Relaxed structures: TaMo7

One point defect at a time was put into TaMo7: Mo vacancy (site 1 of 4); Mo-on-Ta antisite; C interstitial. The perfect cell has 32 atoms. Its lattice was held, and the atoms relaxed.

A neutral Mo vacancy (site 1 of 4) in TaMo7 (P4/mmm), 32-atom cell, relaxed in r2SCAN:
{"group": "I4/mmm", "cell": {"a": 8.951, "c": 12.693}, "sites": [["Mo", "2b", 0, 0, 0.5], ["Mo", "4c", 0, 0.5, 0], ["Mo", "8f", 0.25, 0.25, 0.25], ["Mo", "8h", 0.2482, 0.2482, 0], ["Mo", "16n", 0, 0.249, 0.1223], ["Mo", "16n", 0, 0.2497, 0.3762], ["Ta", "4d", 0, 0.5, 0.25], ["Ta", "4e", 0, 0, 0.2483]]}

A neutral Mo vacancy (site 1 of 4) in TaMo7 (P4/mmm), 32-atom cell, relaxed in PBEsol:
{"group": "I4/mmm", "cell": {"a": 8.892, "c": 12.61}, "sites": [["Mo", "2b", 0, 0, 0.5], ["Mo", "4c", 0, 0.5, 0], ["Mo", "8f", 0.25, 0.25, 0.25], ["Mo", "8h", 0.2484, 0.2484, 0], ["Mo", "16n", 0, 0.2488, 0.1222], ["Mo", "16n", 0, 0.2496, 0.3762], ["Ta", "4d", 0, 0.5, 0.25], ["Ta", "4e", 0, 0, 0.2482]]}

A neutral Mo-on-Ta antisite in TaMo7 (P4/mmm), 32-atom cell, relaxed in r2SCAN:
{"group": "I4/mmm", "cell": {"a": 8.951, "c": 12.693}, "sites": [["Mo", "2a", 0, 0, 0], ["Mo", "4d", 0, 0.5, 0.25], ["Mo", "4e", 0, 0, 0.2496], ["Mo", "8f", 0.25, 0.25, 0.25], ["Mo", "8h", 0.2497, 0.2497, 0], ["Mo", "16n", 0, 0.2479, 0.1253], ["Mo", "16n", 0, 0.2506, 0.3731], ["Ta", "2b", 0, 0, 0.5], ["Ta", "4c", 0, 0.5, 0]]}

A neutral Mo-on-Ta antisite in TaMo7 (P4/mmm), 32-atom cell, relaxed in PBEsol:
{"group": "I4/mmm", "cell": {"a": 8.892, "c": 12.61}, "sites": [["Mo", "2a", 0, 0, 0], ["Mo", "4d", 0, 0.5, 0.25], ["Mo", "4e", 0, 0, 0.2496], ["Mo", "8f", 0.25, 0.25, 0.25], ["Mo", "8h", 0.2496, 0.2496, 0], ["Mo", "16n", 0, 0.2481, 0.1253], ["Mo", "16n", 0, 0.2506, 0.3732], ["Ta", "2b", 0, 0, 0.5], ["Ta", "4c", 0, 0.5, 0]]}

A neutral C interstitial in TaMo7 (P4/mmm), 32-atom cell, relaxed in r2SCAN:
{"group": "Immm", "cell": {"a": 8.951, "b": 8.951, "c": 12.693}, "sites": [["C", "2b", 0, 0.5, 0.5], ["Mo", "4g", 0, 0.2477, 0], ["Mo", "4h", 0, 0.2527, 0.5], ["Mo", "4i", 0, 0, 0.1262], ["Mo", "4i", 0, 0, 0.3744], ["Mo", "4j", 0, 0.5, 0.1214], ["Mo", "4j", 0, 0.5, 0.3478], ["Mo", "8l", 0, 0.2467, 0.2466], ["Mo", "8m", 0.2454, 0, 0.2534], ["Mo", "16o", 0.2494, 0.2502, 0.3729], ["Ta", "4e", 0.246, 0.5, 0.5], ["Ta", "4f", 0.2477, 0, 0.5]]}

A neutral C interstitial in TaMo7 (P4/mmm), 32-atom cell, relaxed in PBEsol:
{"group": "Immm", "cell": {"a": 8.892, "b": 8.892, "c": 12.61}, "sites": [["C", "2b", 0, 0.5, 0.5], ["Mo", "4g", 0, 0.2476, 0], ["Mo", "4h", 0, 0.2543, 0.5], ["Mo", "4i", 0, 0, 0.1261], ["Mo", "4i", 0, 0, 0.3746], ["Mo", "4j", 0, 0.5, 0.1209], ["Mo", "4j", 0, 0.5, 0.3469], ["Mo", "8l", 0, 0.2465, 0.2465], ["Mo", "8m", 0.2452, 0, 0.2534], ["Mo", "16o", 0.2494, 0.2503, 0.373], ["Ta", "4e", 0.2457, 0.5, 0.5], ["Ta", "4f", 0.2473, 0, 0.5]]}
